Relaxed structures: In5GaP3As3

One point defect at a time was put into In5GaP3As3: Ga-on-P antisite (site 1 of 3); In vacancy (site 3 of 5); In vacancy (site 4 of 5). The perfect cell has 36 atoms. Its lattice was held, and the atoms relaxed.

A neutral Ga-on-P antisite (site 1 of 3) in In5GaP3As3 (Cm), 36-atom cell, relaxed in r2SCAN:
36
Lattice="-6.9602 6.2914 0.0023 6.9602 6.2914 -0.0023 5.0655 0 -10.7389" pbc="T T T"
In 5.049 4.194 -10.737
In -1.849 6.312 -10.735
In 5.111 8.368 -10.737
P 4.401 2.086 -9.42
P 4.401 6.302 -9.42
P 4.525 10.486 -9.421
In 2.021 10.486 -8.981
In 1.909 6.311 -8.947
In 8.869 8.368 -8.949
As 1.303 4.194 -7.507
As 8.234 6.268 -7.512
As 1.274 8.412 -7.509
In 5.613 2.106 -7.189
In 5.613 6.283 -7.189
In 5.657 10.486 -7.151
As 4.914 4.194 -5.782
As -2.046 6.295 -5.778
As 4.914 8.385 -5.78
Ga 2.509 4.194 -5.369
Ga 9.459 6.281 -5.373
Ga 2.498 8.399 -5.371
As 1.955 2.101 -4.131
As 1.955 6.287 -4.131
As 1.917 10.486 -4.136
In -0.625 2.128 -3.555
In 6.306 4.194 -3.556
In -0.625 6.26 -3.555
P -1.298 4.194 -2.218
P 5.775 6.313 -2.235
P -1.186 8.366 -2.232
In 3.266 6.311 -1.801
In -3.694 8.369 -1.799
In 3.162 10.486 -1.801
P 2.563 8.388 -0.451
Ga 2.487 4.194 -0.45
P -4.397 6.292 -0.449

A neutral Ga-on-P antisite (site 1 of 3) in In5GaP3As3 (Cm), 36-atom cell, relaxed in PBEsol:
36
Lattice="-6.932 6.2693 0.0005 6.932 6.2693 -0.0005 5.0422 0 -10.6918" pbc="T T T"
In 5.018 4.18 -10.689
In -1.842 6.29 -10.69
In 5.09 8.338 -10.69
P 4.38 2.079 -9.383
P 4.38 6.28 -9.383
P 4.51 10.449 -9.383
In 2.016 10.449 -8.956
In 1.897 6.292 -8.911
In 8.829 8.336 -8.912
As 1.299 4.18 -7.479
As 8.198 6.24 -7.484
As 1.266 8.388 -7.484
In 5.589 2.099 -7.161
In 5.589 6.26 -7.161
In 5.635 10.449 -7.121
As 4.896 4.18 -5.755
As -2.037 6.274 -5.753
As 4.895 8.354 -5.753
Ga 2.496 4.18 -5.341
Ga 9.414 6.26 -5.346
Ga 2.482 8.368 -5.346
As 1.948 2.095 -4.106
As 1.948 6.264 -4.106
As 1.906 10.449 -4.115
In -0.623 2.122 -3.536
In 6.277 4.18 -3.534
In -0.623 6.237 -3.536
P -1.297 4.18 -2.206
P 5.751 6.292 -2.222
P -1.181 8.336 -2.221
In 3.255 6.287 -1.787
In -3.677 8.341 -1.786
In 3.145 10.449 -1.789
Ga 2.471 4.18 -0.449
P -4.379 6.272 -0.449
P 2.553 8.357 -0.45

A neutral In vacancy (site 3 of 5) in In5GaP3As3 (Cm), 36-atom cell, relaxed in r2SCAN:
35
Lattice="-6.9602 6.2914 0.0023 6.9602 6.2914 -0.0023 5.0655 0 -10.7389" pbc="T T T"
P 4.467 10.486 -9.452
P 4.465 2.092 -9.422
P 4.465 6.296 -9.422
In 1.945 2.092 -8.981
In 1.945 6.296 -8.981
In 1.943 10.486 -8.976
As 1.327 4.194 -7.504
As 8.228 6.294 -7.511
As 1.267 8.385 -7.509
In 5.649 10.486 -7.183
In 5.6 2.164 -7.105
In 5.6 6.225 -7.105
As -2.063 6.277 -5.765
As 4.897 8.403 -5.767
As 5.042 4.194 -5.511
Ga 2.587 4.194 -5.351
Ga 9.409 6.254 -5.336
Ga 2.449 8.426 -5.334
As 1.926 2.102 -4.13
As 1.926 6.287 -4.13
As 1.762 10.486 -4.101
In -0.661 6.341 -3.517
In 6.299 8.338 -3.52
P 5.774 6.154 -2.336
P -1.186 8.526 -2.333
P -1.251 4.194 -2.22
In 3.282 6.282 -1.825
In -3.678 8.398 -1.823
In 3.157 10.486 -1.843
P 2.565 4.194 -0.476
P -4.393 6.298 -0.47
P 2.567 8.381 -0.472
In 6.981 6.287 -0.09
In 0.02 8.393 -0.088
In 0.039 4.194 -0.007

A neutral In vacancy (site 3 of 5) in In5GaP3As3 (Cm), 36-atom cell, relaxed in PBEsol:
35
Lattice="-6.932 6.2693 0.0005 6.932 6.2693 -0.0005 5.0422 0 -10.6918" pbc="T T T"
P 4.446 2.082 -9.386
P 4.446 6.277 -9.386
P 4.455 10.449 -9.414
In 1.934 2.088 -8.957
In 1.934 6.271 -8.957
In 1.937 10.449 -8.943
As 1.346 4.18 -7.454
As 8.186 6.274 -7.473
As 1.255 8.354 -7.473
In 5.649 10.449 -7.151
In 5.566 2.203 -7.067
In 5.566 6.156 -7.067
As -2.06 6.266 -5.735
As 4.872 8.362 -5.735
Ga 2.639 4.18 -5.312
As 5.123 4.18 -5.332
Ga 2.433 8.441 -5.283
Ga 2.433 12.457 -5.283
As 1.923 2.089 -4.114
As 1.923 6.27 -4.114
As 1.582 10.449 -4.067
In -0.658 6.342 -3.488
In 6.274 8.286 -3.488
P 5.768 6.052 -2.372
P -1.164 8.576 -2.372
P -1.273 4.18 -2.233
In 3.105 10.449 -1.88
In 3.295 6.268 -1.816
In -3.637 8.361 -1.815
P 2.55 4.18 -0.488
P -4.382 6.275 -0.484
P 2.55 8.354 -0.485
In 6.941 6.27 -0.11
In 0.009 8.359 -0.11
In 0.028 4.18 -0.023

A neutral In vacancy (site 4 of 5) in In5GaP3As3 (Cm), 36-atom cell, relaxed in r2SCAN:
35
Lattice="-6.9602 6.2914 0.0023 6.9602 6.2914 -0.0023 5.0655 0 -10.7389" pbc="T T T"
P 4.46 2.085 -9.442
P 4.463 6.291 -9.446
P 4.46 10.497 -9.442
In 8.889 4.215 -9.039
In 1.946 6.291 -8.994
In 8.889 8.368 -9.039
As 1.296 4.198 -7.52
As 8.262 6.291 -7.511
As 1.296 8.385 -7.52
In 5.634 2.09 -7.186
In 5.628 6.291 -7.178
In 5.634 10.493 -7.186
As 4.934 4.184 -5.769
As -2.026 6.291 -5.757
As 4.934 8.399 -5.769
Ga 2.514 4.19 -5.341
Ga 9.457 6.291 -5.348
Ga 2.514 8.393 -5.341
As 1.929 2.091 -4.106
As 1.988 6.291 -4.102
As 1.929 10.491 -4.106
In 6.288 4.274 -3.483
In -0.591 6.291 -3.513
In 6.288 8.308 -3.483
P -1.226 4.185 -2.209
P 5.476 6.291 -2.186
P -1.226 8.398 -2.209
In 3.208 2.152 -1.76
In 3.208 10.431 -1.76
P 2.587 4.292 -0.511
P -4.42 6.291 -0.464
P 2.587 8.29 -0.511
In 6.937 6.291 -0.103
In 0.1 4.191 -0.014
In 0.1 8.391 -0.014

A neutral In vacancy (site 4 of 5) in In5GaP3As3 (Cm), 36-atom cell, relaxed in PBEsol:
35
Lattice="-6.932 6.2693 0.0005 6.932 6.2693 -0.0005 5.0422 0 -10.6918" pbc="T T T"
P 4.437 2.088 -9.417
P 4.445 6.269 -9.42
P 4.437 10.45 -9.417
In 8.838 4.182 -9.035
In 1.935 6.269 -8.959
In 8.838 8.356 -9.035
As 1.288 4.177 -7.486
As 8.235 6.269 -7.495
As 1.288 8.361 -7.486
In 5.605 2.085 -7.162
In 5.605 10.454 -7.162
In 5.61 6.269 -7.149
As 4.894 4.17 -5.737
As -2.007 6.269 -5.723
As 4.894 8.369 -5.737
Ga 2.472 4.223 -5.287
Ga 9.422 6.269 -5.315
Ga 2.472 8.315 -5.287
As 1.908 2.089 -4.079
As 1.908 10.45 -4.079
As 2.072 6.269 -3.914
In 6.247 4.274 -3.45
In -0.537 6.269 -3.504
In 6.247 8.264 -3.45
P -1.225 4.178 -2.204
P 5.356 6.269 -2.155
P -1.225 8.361 -2.204
In 3.193 2.159 -1.731
In 3.193 10.38 -1.731
P 2.609 4.368 -0.583
P 2.609 8.171 -0.583
P -4.413 6.269 -0.471
In 6.894 6.269 -0.114
In 0.138 4.176 -0.029
In 0.138 8.362 -0.029
